Relaxed structures: FeNiTlS2

Films of FeNiTlS2 with (100) faces were cut to different thicknesses. Each has the bulk's composition, and bare surfaces. The in-plane lattice was held at the bulk's, and all atoms relaxed.

The (100) surface of FeNiTlS2 (I-4m2), 3.7 Å film, spin-polarized, not the ground state, relaxed in PBEsol (Quantum ESPRESSO):
10
Lattice="3.6836 0 0 0 12.7539 0 0 0 14.8435" pbc="T T F"
S 1.842 9.022 5.974
S 1.842 3.78 6.106
Fe 0 8.78 7.095
Tl 0 12.712 7.146
Ni 0 3.967 7.156
Fe 1.842 2.403 7.748
Tl 1.842 6.335 7.698
Ni 1.842 10.344 7.688
S 0 10.157 8.738
S 0 2.646 8.869

The (100) surface of FeNiTlS2 (I-4m2), 5.5 Å film, spin-polarized, not the ground state, relaxed in PBEsol (Quantum ESPRESSO):
15
Lattice="3.6836 0 0 0 12.7539 0 0 0 16.687" pbc="T T F"
S 1.842 10.3 6.031
Tl 1.842 7.278 6.081
S 1.842 1.889 6.636
Fe 0 9.715 6.694
Ni 0 2.88 6.792
Fe 1.842 3.209 8.344
S 0 4.341 8.344
S 0 8.413 8.344
Ni 1.842 9.707 8.344
Tl 0 12.239 8.344
Ni 0 2.88 9.895
Fe 0 9.715 9.993
S 1.842 1.889 10.052
Tl 1.842 7.278 10.607
S 1.842 10.3 10.656
